YSc3Ni4 (R-3m)

The starting structure is a calculated one from the Alexandria database (agm005925064).

We optimised the atoms and lattice with plane-wave r2SCAN in our DFT code, keeping the symmetry. We then ran the hybrid HSE06 (our DFT code) on the result. For comparison we relaxed it with PBEsol (our DFT code) and the machine-learned potential PET-OMat-S.

Computing times, on virtual CPUs of a shared AMD EPYC server
Method | k-points | One run
r2SCAN (our DFT code) | 9×9×9 | 85 s on 1 CPU
r2SCAN (VASP) | 9×9×9 | not given
PBEsol (our DFT code) | 9×9×9 | 56 s on 1 CPU
r2SCAN+rVV10 (our DFT code) | 9×9×9 | 67 s on 1 CPU
HSE06 (our DFT code) | 9×9×9 | 60 s on 16 CPUs
PET-OMat-S | n/a | under 1 s on 1 CPU
One run is the wall time to compute the 8-atom cell from scratch, at fixed geometry with those k-points, plus any analysis of its bands, orbitals and charges, which differs between methods.

The properties listed below are for a state with no moment on Ni. HSE06 tends to make a metal's bands too wide and its moments too large, so a GGA is often nearer to measurement. The density of states is a broadened average over interpolated bands, and can be 20% or more from the value at the Fermi level itself.

Property | r2SCAN | HSE06 | PBEsol | PET-OMat-S
Formation energy (eV/atom) | −0.429 | n/a | −0.448 | −0.457
Volume per atom (Å³) | 16.60 | n/a | 16.14 | 16.80
Bulk modulus (GPa) | n/a | n/a | 99 | 90
Density of states at E_F (states/eV per atom) | 0.63 | 0.50 | 0.66 | n/a
Shear modulus (GPa) | n/a | n/a | 37 | 32
Debye temperature from elasticity (K) | n/a | n/a | 330 | 312
Highest phonon at Γ (cm⁻¹) | n/a | n/a | 267 | 256

It has no band gap in r2SCAN, and the states at the Fermi level are mainly Sc d and Ni d. It has none in HSE06 either.

At 0 K, PBEsol finds no imaginary vibration at the zone centre.

Trigonal, R-3m (No. 166, hexagonal axes), with a = 4.464 Å, c = 23.086 Å
Sc 3b (0, 0, 1/2), 6c (0, 0, 0.2458)
Ni 6c (0, 0, 0.1273), 6c (0, 0, 0.3888)
Y 3a (0, 0, 0)